Relaxed structures from a DFT study of Ba on Zn's site in ZnO (P63mc)

They can include metastable forms and reference structures, such as a clean host or a free molecule. Learned potentials proposed many of the starting structures, and made any amorphous part.

A periodic cell (BaO36Zn35), relaxed in r2SCAN:
72
Lattice="9.7064 0 0 4.8532 8.406 0 0 0 10.4233" pbc="T T T"
Ba 9.697 1.891 0.139
O 3.198 1.858 1.971
O 6.491 1.861 1.971
O 4.848 4.671 1.963
O 8.104 4.654 1.966
O 11.294 4.65 1.969
O 6.458 7.502 1.971
O 9.702 7.474 1.961
O 12.944 7.501 1.972
Zn 4.845 0.935 2.571
O 9.698 1.872 2.617
Zn 3.227 3.734 2.581
Zn 6.465 3.736 2.583
Zn 4.846 6.537 2.588
Zn 8.082 6.54 2.57
Zn 11.319 6.538 2.569
Zn 1.673 0.893 2.777
Zn 8.011 0.894 2.778
Zn 9.694 3.82 2.78
O 4.854 0.935 4.538
O 3.251 3.753 4.548
O 8.097 6.551 4.538
O 11.32 6.552 4.536
O 6.462 3.753 4.551
O 4.854 6.529 4.556
O 1.673 0.913 4.732
O 8.036 0.911 4.733
O 9.71 3.807 4.732
Zn 3.288 1.907 5.215
Zn 6.425 1.906 5.217
Zn 9.709 1.877 5.173
Zn 4.856 4.676 5.224
Zn 8.046 4.71 5.219
Zn 11.377 4.711 5.215
Zn 6.476 7.426 5.217
Zn 12.943 7.426 5.222
Zn 9.711 7.482 5.196
O 3.273 1.906 7.167
O 6.419 1.896 7.17
O 9.704 1.87 7.218
O 4.851 4.673 7.196
O 8.035 4.693 7.171
O 11.372 4.694 7.166
O 6.458 7.423 7.17
O 12.939 7.421 7.173
O 9.7 7.473 7.168
Zn 1.66 0.911 7.69
Zn 8.04 0.911 7.691
Zn 9.706 3.787 7.687
Zn 4.84 0.923 7.828
Zn 3.236 3.742 7.835
Zn 6.46 3.735 7.831
Zn 4.845 6.535 7.834
Zn 8.089 6.544 7.828
Zn 11.306 6.54 7.829
O 1.92 0.776 9.613
O 7.779 0.768 9.616
O 9.712 4.117 9.603
O 4.848 0.93 9.789
O 3.232 3.747 9.818
O 6.483 3.743 9.816
O 4.856 6.556 9.818
O 8.104 6.568 9.786
O 11.314 6.56 9.789
Zn 3.288 1.87 10.413
Zn 6.411 1.868 10.412
Zn 4.859 4.681 10.416
Zn 8.077 4.747 10.407
Zn 11.345 4.74 10.412
Zn 12.908 7.443 10.413
Zn 6.512 7.45 10.413
Zn 9.713 7.485 10.406

A periodic cell (BaO36Zn35, charge +2), relaxed in r2SCAN:
72
Lattice="9.7064 0 0 4.8532 8.406 0 0 0 10.4233" pbc="T T T"
Zn 4.848 4.513 0.041
Zn 6.358 7.435 0.027
Zn 9.733 7.503 0
Zn 3.24 1.965 0.104
Zn 6.005 2.008 0.169
Ba 9.075 2.329 0.306
O 8.126 4.666 1.904
O 11.341 4.666 1.925
O 13.017 7.489 1.937
O 3.206 1.808 1.993
O 6.542 1.808 1.982
O 4.875 4.553 1.992
O 6.453 7.472 1.966
O 9.726 7.484 1.959
Zn 3.205 3.712 2.644
Zn 4.878 6.444 2.599
Zn 8.098 6.551 2.585
Zn 11.36 6.551 2.552
Zn 1.621 0.869 2.744
Zn 4.852 0.896 2.695
O 9.699 1.931 2.652
Zn 6.541 3.728 2.654
Zn 9.753 3.938 2.823
Zn 8.069 0.814 2.851
O 4.881 6.459 4.545
O 8.1 6.555 4.535
O 11.34 6.552 4.504
O 4.875 0.947 4.629
O 3.245 3.72 4.589
O 6.51 3.697 4.595
O 1.681 0.901 4.699
O 9.724 3.896 4.731
O 8.067 0.88 4.78
Zn 9.745 1.951 5.045
Zn 4.882 4.614 5.231
Zn 6.468 7.424 5.195
Zn 9.73 7.449 5.19
Zn 12.979 7.361 5.193
Zn 3.261 1.878 5.264
Zn 6.467 1.872 5.307
Zn 8.048 4.734 5.265
Zn 11.404 4.738 5.259
O 9.716 2.027 7.061
O 12.971 7.36 7.135
O 4.872 4.568 7.201
O 8.011 4.741 7.209
O 11.392 4.729 7.201
O 6.414 7.444 7.15
O 9.711 7.468 7.161
O 3.207 1.843 7.254
O 6.522 1.804 7.308
Zn 8.224 0.859 7.448
Zn 1.528 0.93 7.578
Zn 9.707 3.868 7.698
Zn 4.839 0.909 7.765
Zn 3.22 3.721 7.807
Zn 6.502 3.699 7.829
Zn 4.861 6.446 7.809
Zn 8.063 6.607 7.772
Zn 11.323 6.575 7.817
O 9.075 0.352 9.28
O 0.843 0.653 9.516
O 9.668 4.374 9.588
O 8.031 6.837 9.742
O 4.7 0.961 9.763
O 3.146 3.71 9.806
O 6.588 3.66 9.845
O 4.945 6.266 9.784
O 11.413 6.755 9.79
Zn 11.339 4.859 10.379
Zn 7.992 5.032 10.359
Zn 13.128 7.3 10.42

A periodic cell (BaO36Zn35), relaxed in HSE06:
72
Lattice="9.7064 0 0 4.8532 8.406 0 0 0 10.4233" pbc="T T T"
Ba 9.696 1.884 0.134
O 3.205 1.863 1.973
O 6.493 1.862 1.972
O 4.851 4.675 1.967
O 8.108 4.657 1.971
O 11.299 4.656 1.972
O 6.462 7.505 1.974
O 9.703 7.476 1.957
O 12.943 7.503 1.972
Zn 4.848 0.936 2.576
O 9.701 1.873 2.583
Zn 3.229 3.738 2.585
Zn 6.469 3.738 2.586
Zn 4.848 6.544 2.588
Zn 8.086 6.543 2.576
Zn 11.318 6.543 2.575
Zn 1.675 0.902 2.775
Zn 8.02 0.9 2.775
Zn 9.702 3.815 2.778
O 4.852 0.936 4.543
O 8.092 6.548 4.543
O 11.319 6.548 4.542
O 6.46 3.749 4.556
O 3.248 3.75 4.555
O 4.853 6.532 4.558
O 1.668 0.912 4.73
O 8.036 0.911 4.729
O 9.707 3.804 4.731
Zn 3.283 1.902 5.218
Zn 6.424 1.901 5.219
Zn 9.706 1.875 5.167
Zn 4.854 4.677 5.221
Zn 8.043 4.707 5.22
Zn 11.372 4.707 5.218
Zn 6.473 7.427 5.22
Zn 12.941 7.426 5.22
Zn 9.707 7.48 5.189
O 3.273 1.904 7.17
O 6.424 1.903 7.17
O 9.7 1.873 7.217
O 4.851 4.675 7.196
O 8.038 4.696 7.172
O 11.37 4.696 7.169
O 6.462 7.428 7.172
O 12.944 7.425 7.172
O 9.703 7.476 7.163
Zn 1.657 0.915 7.695
Zn 8.038 0.911 7.693
Zn 9.704 3.792 7.692
Zn 4.847 0.928 7.821
Zn 3.238 3.744 7.832
Zn 6.463 3.741 7.831
Zn 4.85 6.537 7.831
Zn 8.092 6.547 7.822
Zn 11.311 6.545 7.823
O 1.907 0.779 9.622
O 7.789 0.771 9.622
O 9.709 4.095 9.616
O 4.849 0.928 9.785
O 3.231 3.743 9.819
O 6.479 3.74 9.819
O 4.853 6.556 9.818
O 8.099 6.559 9.785
O 11.311 6.555 9.786
Zn 3.287 1.864 10.41
Zn 6.412 1.862 10.409
Zn 4.857 4.681 10.417
Zn 8.075 4.739 10.408
Zn 11.341 4.735 10.41
Zn 6.51 7.446 10.411
Zn 12.902 7.441 10.409
Zn 9.707 7.482 10.398

A periodic cell (BaO36Zn35, charge +2), relaxed in HSE06:
72
Lattice="9.7064 0 0 4.8532 8.406 0 0 0 10.4233" pbc="T T T"
Zn 4.854 4.52 0.031
Zn 13.122 7.295 0.003
Zn 6.362 7.421 0.028
Zn 9.729 7.491 0.005
Zn 3.247 1.968 0.102
Zn 6.01 2.005 0.176
Ba 9.075 2.3 0.297
O 8.123 4.663 1.91
O 11.345 4.676 1.933
O 13.014 7.497 1.943
O 3.207 1.821 1.99
O 6.54 1.813 1.986
O 4.877 4.568 1.987
O 6.459 7.479 1.969
O 9.723 7.486 1.965
O 9.696 1.929 2.615
Zn 3.214 3.724 2.645
Zn 4.881 6.458 2.599
Zn 8.099 6.55 2.591
Zn 11.358 6.559 2.557
Zn 1.623 0.882 2.74
Zn 4.848 0.899 2.687
Zn 6.534 3.735 2.656
Zn 9.756 3.925 2.808
Zn 8.072 0.826 2.855
O 4.877 6.466 4.546
O 8.099 6.555 4.541
O 11.335 6.554 4.51
O 4.868 0.946 4.623
O 3.245 3.717 4.593
O 6.501 3.702 4.598
O 1.675 0.902 4.696
O 9.719 3.889 4.717
O 8.063 0.885 4.782
Zn 9.74 1.951 5.042
Zn 4.875 4.623 5.232
Zn 11.397 4.733 5.244
Zn 6.467 7.422 5.196
Zn 12.972 7.362 5.191
Zn 9.725 7.453 5.193
Zn 3.257 1.874 5.266
Zn 6.455 1.874 5.298
Zn 8.047 4.729 5.256
O 9.718 2.025 7.06
O 12.968 7.373 7.135
O 4.874 4.583 7.203
O 8.015 4.738 7.205
O 11.394 4.728 7.19
O 6.423 7.45 7.153
O 9.714 7.472 7.168
O 3.212 1.844 7.259
O 6.518 1.812 7.303
Zn 8.221 0.871 7.444
Zn 1.527 0.934 7.575
Zn 9.711 3.872 7.694
Zn 4.845 0.911 7.776
Zn 3.225 3.726 7.8
Zn 6.5 3.703 7.827
Zn 4.863 6.464 7.808
Zn 8.068 6.605 7.774
Zn 11.328 6.573 7.814
O 9.103 0.356 9.291
O 0.817 0.643 9.524
O 9.675 4.322 9.602
O 4.707 0.955 9.78
O 3.155 3.708 9.805
O 6.587 3.65 9.848
O 4.939 6.272 9.786
O 11.411 6.739 9.794
O 8.033 6.811 9.751
Zn 11.339 4.844 10.382
Zn 8.008 5.005 10.36

A periodic cell (BaO36Zn35, charge +2), relaxed in DD-RSH-CAM:
72
Lattice="9.7064 0 0 4.8532 8.406 0 0 0 10.4233" pbc="T T T"
Zn 4.859 4.539 0.03
Zn 6.365 7.405 0.022
Zn 9.724 7.495 0.006
Zn 3.262 1.971 0.101
Zn 6.03 2.009 0.179
Ba 9.08 2.283 0.302
O 8.121 4.666 1.917
O 11.343 4.681 1.94
O 13.01 7.503 1.941
O 3.209 1.831 1.99
O 6.536 1.818 1.992
O 4.877 4.579 1.986
O 6.459 7.486 1.965
O 9.721 7.489 1.968
O 9.696 1.925 2.62
Zn 3.217 3.732 2.646
Zn 4.88 6.471 2.599
Zn 8.098 6.554 2.592
Zn 11.354 6.561 2.56
Zn 1.631 0.886 2.749
Zn 4.845 0.902 2.688
Zn 6.529 3.74 2.659
Zn 9.753 3.918 2.802
Zn 8.068 0.833 2.858
O 4.875 6.474 4.544
O 8.098 6.554 4.544
O 11.333 6.554 4.514
O 4.866 0.947 4.624
O 3.245 3.72 4.596
O 6.499 3.708 4.602
O 1.674 0.903 4.699
O 9.719 3.887 4.711
O 8.061 0.886 4.784
Zn 9.737 1.951 5.037
Zn 4.873 4.631 5.229
Zn 11.391 4.73 5.242
Zn 6.468 7.422 5.193
Zn 12.968 7.365 5.191
Zn 9.723 7.456 5.195
Zn 3.256 1.876 5.267
Zn 6.453 1.877 5.292
Zn 8.052 4.728 5.255
O 9.716 2.019 7.05
O 6.428 7.447 7.148
O 12.964 7.375 7.131
O 4.873 4.59 7.203
O 8.02 4.737 7.205
O 11.392 4.729 7.19
O 9.712 7.476 7.173
O 3.209 1.843 7.26
O 6.514 1.816 7.293
Zn 8.219 0.873 7.425
Zn 1.52 0.93 7.56
Zn 9.713 3.869 7.686
Zn 4.844 0.915 7.784
Zn 3.227 3.728 7.803
Zn 6.498 3.707 7.824
Zn 4.862 6.473 7.808
Zn 8.068 6.603 7.779
Zn 11.328 6.573 7.812
O 9.11 0.351 9.283
O 0.805 0.624 9.512
O 9.684 4.282 9.608
O 4.722 0.961 9.794
O 3.172 3.709 9.811
O 4.93 6.285 9.787
O 11.402 6.722 9.798
O 8.037 6.785 9.761
O 6.577 3.655 9.851
Zn 11.342 4.831 10.383
Zn 8.024 4.976 10.36
Zn 13.112 7.289 10.421

A periodic cell (BaO36Zn35), relaxed in DD-RSH-CAM:
72
Lattice="9.7064 0 0 4.8532 8.406 0 0 0 10.4233" pbc="T T T"
Ba 9.698 1.876 0.109
O 3.208 1.864 1.975
O 6.492 1.863 1.975
O 4.851 4.676 1.969
O 8.107 4.659 1.975
O 11.3 4.659 1.975
O 6.464 7.504 1.976
O 9.703 7.477 1.961
O 12.943 7.504 1.975
Zn 4.849 0.937 2.578
O 9.703 1.874 2.563
Zn 3.23 3.74 2.585
Zn 6.471 3.739 2.585
Zn 4.85 6.547 2.586
Zn 8.086 6.544 2.579
Zn 11.319 6.544 2.578
Zn 1.674 0.905 2.772
Zn 8.024 0.904 2.772
Zn 9.703 3.811 2.773
O 4.852 0.936 4.548
O 8.091 6.548 4.548
O 11.319 6.548 4.547
O 6.46 3.75 4.558
O 3.246 3.75 4.557
O 4.853 6.534 4.559
O 1.666 0.914 4.725
O 8.038 0.913 4.725
O 9.706 3.8 4.726
Zn 3.279 1.901 5.219
Zn 6.426 1.9 5.219
Zn 9.705 1.875 5.172
Zn 4.854 4.678 5.214
Zn 8.046 4.704 5.22
Zn 11.367 4.704 5.219
Zn 6.472 7.431 5.22
Zn 12.94 7.43 5.22
Zn 9.706 7.479 5.191
O 3.272 1.904 7.171
O 6.425 1.903 7.171
O 9.702 1.873 7.222
O 4.851 4.677 7.195
O 8.04 4.696 7.172
O 11.368 4.696 7.171
O 6.462 7.429 7.173
O 12.943 7.427 7.171
O 9.703 7.478 7.167
Zn 1.661 0.914 7.699
Zn 8.036 0.911 7.697
Zn 9.704 3.796 7.697
Zn 4.848 0.931 7.82
Zn 3.239 3.746 7.828
Zn 6.462 3.744 7.827
Zn 4.849 6.538 7.827
Zn 8.092 6.548 7.82
Zn 11.312 6.546 7.82
O 1.9 0.781 9.629
O 7.798 0.776 9.628
O 9.707 4.075 9.627
O 4.849 0.927 9.785
O 3.23 3.742 9.817
O 6.479 3.739 9.817
O 4.852 6.556 9.818
O 8.099 6.555 9.785
O 11.309 6.552 9.786
Zn 3.289 1.861 10.408
Zn 6.41 1.859 10.408
Zn 4.855 4.68 10.418
Zn 8.076 4.737 10.408
Zn 11.338 4.734 10.408
Zn 6.513 7.442 10.408
Zn 12.897 7.439 10.408
Zn 9.705 7.48 10.398
